Relaxed structures: TaNbC2

In TaNbC2, every Nb atom was replaced by V, Mo or W. Each began in the structure of TaNbC2, and the atoms and the lattice relaxed within its symmetry.

TaNbC2 (P-6m2), relaxed in PBE (VASP):
{"group": "P-6m2", "cell": {"a": 3.721, "c": 4.436}, "sites": [["C", "1a", 0, 0, 0], ["C", "1d", "1/3", "2/3", 0.5], ["Nb", "1b", 0, 0, 0.5], ["Ta", "1c", "1/3", "2/3", 0]]}

TaNbC2 (P-6m2), relaxed in LAK (VASP):
{"group": "P-6m2", "cell": {"a": 3.739, "c": 4.472}, "sites": [["C", "1a", 0, 0, 0], ["C", "1d", "1/3", "2/3", 0.5], ["Nb", "1b", 0, 0, 0.5], ["Ta", "1c", "1/3", "2/3", 0]]}

TaMoC2 (P-6m2), relaxed in PBEsol (GPAW):
{"group": "P-6m2", "cell": {"a": 3.629, "c": 4.32}, "sites": [["C", "1a", 0, 0, 0], ["C", "1d", "1/3", "2/3", 0.5], ["Mo", "1b", 0, 0, 0.5], ["Ta", "1c", "1/3", "2/3", 0]]}

TaMoC2 (P-6m2), relaxed in PBE (VASP):
{"group": "P-6m2", "cell": {"a": 3.659, "c": 4.356}, "sites": [["C", "1a", 0, 0, 0], ["C", "1d", "1/3", "2/3", 0.5], ["Mo", "1b", 0, 0, 0.5], ["Ta", "1c", "1/3", "2/3", 0]]}

TaMoC2 (P-6m2), relaxed in LAK (VASP):
{"group": "P-6m2", "cell": {"a": 3.673, "c": 4.394}, "sites": [["C", "1a", 0, 0, 0], ["C", "1d", "1/3", "2/3", 0.5], ["Mo", "1b", 0, 0, 0.5], ["Ta", "1c", "1/3", "2/3", 0]]}

TaWC2 (P-6m2), relaxed in PBEsol (GPAW):
{"group": "P-6m2", "cell": {"a": 3.639, "c": 4.313}, "sites": [["C", "1a", 0, 0, 0], ["C", "1d", "1/3", "2/3", 0.5], ["Ta", "1c", "1/3", "2/3", 0], ["W", "1b", 0, 0, 0.5]]}

TaMoC2 (P-6m2), held on the lattice of TaNbC2, relaxed in PBEsol (GPAW):
{"group": "P-6m2", "cell": {"a": 3.679, "c": 4.389}, "sites": [["C", "1a", 0, 0, 0], ["C", "1d", "1/3", "2/3", 0.5], ["Mo", "1b", 0, 0, 0.5], ["Ta", "1c", "1/3", "2/3", 0]]}

TaMoC2 (P-6m2), held on the lattice of TaNbC2, relaxed in PBE (VASP):
{"group": "P-6m2", "cell": {"a": 3.721, "c": 4.436}, "sites": [["C", "1a", 0, 0, 0], ["C", "1d", "1/3", "2/3", 0.5], ["Mo", "1b", 0, 0, 0.5], ["Ta", "1c", "1/3", "2/3", 0]]}
